Relaxed structures: TaMo5N6

Hydrostatic pressure was applied to TaMo5N6. The atoms and the lattice relaxed at each pressure.

TaMo5N6 (C2/m), unstable to distortion according to a learned potential, relaxed in PBE (SIESTA):
{"group": "C2/m", "cell": {"a": 12.489, "b": 2.878, "c": 7.595, "beta": 115.52}, "sites": [["Mo", "2b", 0, 0.5, 0], ["Mo", "4i", 0.1678, 0, 0.3343], ["Mo", "4i", 0.1701, 0.5, 0.8414], ["N", "4i", 0.0283, 0, 0.8059], ["N", "4i", 0.1376, 0.5, 0.5281], ["N", "4i", 0.1934, 0.5, 0.1408], ["Ta", "2c", 0, 0, 0.5]]}

TaMo5N6 (C2/m), at 2 GPa, relaxed in PBEsol (VASP):
{"group": "C2/m", "cell": {"a": 12.356, "b": 2.839, "c": 7.507, "beta": 115.68}, "sites": [["Mo", "2b", 0, 0.5, 0], ["Mo", "4i", 0.1676, 0, 0.3341], ["Mo", "4i", 0.1699, 0.5, 0.8408], ["N", "4i", 0.0284, 0, 0.8066], ["N", "4i", 0.1385, 0.5, 0.5282], ["N", "4i", 0.1935, 0.5, 0.1405], ["Ta", "2c", 0, 0, 0.5]]}

TaMo5N6 (C2/m), at 2 GPa, relaxed in PBE (SIESTA):
{"group": "C2/m", "cell": {"a": 12.469, "b": 2.872, "c": 7.582, "beta": 115.55}, "sites": [["Mo", "2b", 0, 0.5, 0], ["Mo", "4i", 0.1678, 0, 0.3344], ["Mo", "4i", 0.17, 0.5, 0.8414], ["N", "4i", 0.0283, 0, 0.8059], ["N", "4i", 0.1377, 0.5, 0.5282], ["N", "4i", 0.1934, 0.5, 0.1408], ["Ta", "2c", 0, 0, 0.5]]}

TaMo5N6 (C2/m), at 4 GPa, relaxed in PBEsol (VASP):
{"group": "C2/m", "cell": {"a": 12.339, "b": 2.834, "c": 7.495, "beta": 115.71}, "sites": [["Mo", "2b", 0, 0.5, 0], ["Mo", "4i", 0.1676, 0, 0.3341], ["Mo", "4i", 0.1698, 0.5, 0.8407], ["N", "4i", 0.0284, 0, 0.8067], ["N", "4i", 0.1386, 0.5, 0.5282], ["N", "4i", 0.1935, 0.5, 0.1405], ["Ta", "2c", 0, 0, 0.5]]}

TaMo5N6 (C2/m), at 4 GPa, relaxed in PBE (SIESTA):
{"group": "C2/m", "cell": {"a": 12.451, "b": 2.866, "c": 7.569, "beta": 115.59}, "sites": [["Mo", "2b", 0, 0.5, 0], ["Mo", "4i", 0.1678, 0, 0.3344], ["Mo", "4i", 0.17, 0.5, 0.8413], ["N", "4i", 0.0283, 0, 0.806], ["N", "4i", 0.1377, 0.5, 0.5282], ["N", "4i", 0.1934, 0.5, 0.1408], ["Ta", "2c", 0, 0, 0.5]]}

TaMo5N6 (C2/m), at 6 GPa, relaxed in PBEsol (VASP):
{"group": "C2/m", "cell": {"a": 12.323, "b": 2.828, "c": 7.484, "beta": 115.75}, "sites": [["Mo", "2b", 0, 0.5, 0], ["Mo", "4i", 0.1676, 0, 0.3341], ["Mo", "4i", 0.1698, 0.5, 0.8406], ["N", "4i", 0.0284, 0, 0.8067], ["N", "4i", 0.1386, 0.5, 0.5282], ["N", "4i", 0.1935, 0.5, 0.1405], ["Ta", "2c", 0, 0, 0.5]]}

TaMo5N6 (C2/m), at 6 GPa, relaxed in PBE (SIESTA):
{"group": "C2/m", "cell": {"a": 12.433, "b": 2.86, "c": 7.556, "beta": 115.63}, "sites": [["Mo", "2b", 0, 0.5, 0], ["Mo", "4i", 0.1678, 0, 0.3344], ["Mo", "4i", 0.1699, 0.5, 0.8411], ["N", "4i", 0.0283, 0, 0.806], ["N", "4i", 0.1378, 0.5, 0.5282], ["N", "4i", 0.1935, 0.5, 0.1408], ["Ta", "2c", 0, 0, 0.5]]}
